Relaxed structures: CuGaO2

Biaxial strain was applied to CuGaO2 in the (010) plane. Positive strain is tensile. Indices refer to the conventional cell of the ordered crystal (Cmc21). The atoms and the rest of the lattice relaxed, so that the only stress is the imposed one.

CuGaO2 (Cmc21), unstable to distortion according to a learned potential, relaxed in rev-vdW-DF2 (VASP):
{"group": "Cmc2_1", "cell": {"a": 3.201, "b": 5.859, "c": 9.995}, "sites": [["Cu", "4a", 0, 0.235, 0.2051], ["Ga", "4a", 0, 0.0536, 0.9624], ["O", "4a", 0, 0.0687, 0.7788], ["O", "4a", 0, 0.3828, 0.0123]]}

CuGaO2 (Cmc21), +1.5% biaxial strain in the (010) plane, relaxed in rev-vdW-DF2 (VASP):
{"group": "Cmc2_1", "cell": {"a": 3.25, "b": 5.764, "c": 10.147}, "sites": [["Cu", "4a", 0, 0.2438, 0.2071], ["Ga", "4a", 0, 0.0558, 0.9604], ["O", "4a", 0, 0.0665, 0.7791], ["O", "4a", 0, 0.3875, 0.0119]]}

CuGaO2 (Cmc21), +3% biaxial strain in the (010) plane, relaxed in rev-vdW-DF2 (VASP):
{"group": "Cmc2_1", "cell": {"a": 3.298, "b": 5.673, "c": 10.296}, "sites": [["Cu", "4a", 0, 0.2592, 0.7119], ["Ga", "4a", 0, 0.056, 0.4577], ["O", "4a", 0, 0.0611, 0.2784], ["O", "4a", 0, 0.3903, 0.5105]]}

CuGaO2 (Cmc21), +4.5% biaxial strain in the (010) plane, relaxed in rev-vdW-DF2 (VASP):
{"group": "Cmc2_1", "cell": {"a": 3.346, "b": 5.606, "c": 10.446}, "sites": [["Cu", "4a", 0, 0.3449, 0.7256], ["Ga", "4a", 0, 0.0015, 0.9524], ["O", "4a", 0, 0.0033, 0.7741], ["O", "4a", 0, 0.3351, 0.5063]]}

CuGaO2 (Cmc21), +4.5% biaxial strain in the (010) plane, other dimensions held, relaxed in rev-vdW-DF2 (VASP):
{"group": "Cmc2_1", "cell": {"a": 3.346, "b": 5.858, "c": 10.446}, "sites": [["Cu", "4a", 0, 0.3308, 0.2296], ["Ga", "4a", 0, 0.0005, 0.4525], ["O", "4a", 0, 0, 0.2728], ["O", "4a", 0, 0.3321, 0.0036]]}
